Computed properties of BaCuSnO4 (I4mm)

BaCuSnO4 was modelled from CaCuZrO4 (I4mm; itself made from Gd2CuO4 by substitution) by replacing Zr by Sn, then replacing Ca by Ba.

How was it computed?
VASP relaxed the cell in PBEsol, with PBE PAW potentials (O, Cu, Sn_d, Ba_sv), a 520 eV cutoff, Gaussian smearing of 0.1 eV. A copy was also relaxed with the machine-learned potential MACE-MPA-0.

Computing times, on virtual CPUs of a shared server
Method | k-points | One run
PBEsol (VASP) | 9×9×9 | not given
r2SCAN (GPAW) | 9×9×9 | 6.6 min on 8 CPUs
MACE-MPA-0 | n/a | under 1 s on 1 CPU
One run is the wall time to compute the 7-atom cell from scratch, at fixed geometry with those k-points, plus any analysis of its bands, orbitals and charges, which differs between methods.

A machine-learned potential finds that this structure, once disturbed, distorts and gains at least 183 meV per atom. The density of states is a broadened average over interpolated bands, and can be 20% or more from the value at the Fermi level itself. The orbitals' densities at the program's own Fermi level add up to more than the PBEsol density of states. Two such values in three are over 10% too low, and some by half.

Where are the atoms?
The crystal is tetragonal (I4mm). Its primitive cell in extended XYZ format, in Å:
7
Lattice="0 -3.8194 0 -3.8194 0 0 1.9097 -1.9097 -6.5099" pbc="T T T"
O -1.91 -3.819 -6.241
O 0 -1.91 -6.241
O -1.91 -3.819 -3.641
O 0 -1.91 -3.641
Ba -1.91 -1.91 -1.892
Cu -1.91 -1.91 -6.286
Sn 0 -3.819 -4.607

What does the calculation predict?
Property | Method and value
Formation energy (eV/atom) | PBEsol gives −1.482, MACE-MPA-0 gives −1.527
Volume per atom (Å³) | PBEsol gives 13.57, MACE-MPA-0 gives 14.03
Density of states at E_F (states/eV per atom) | PBEsol gives 0.15

It has no band gap in PBEsol, and the states at the Fermi level are mainly O p and Cu d.

What is known of its stability?
At 0 K, MACE-MPA-0 finds it unstable, with imaginary vibration at the zone centre (down to 127i cm⁻¹).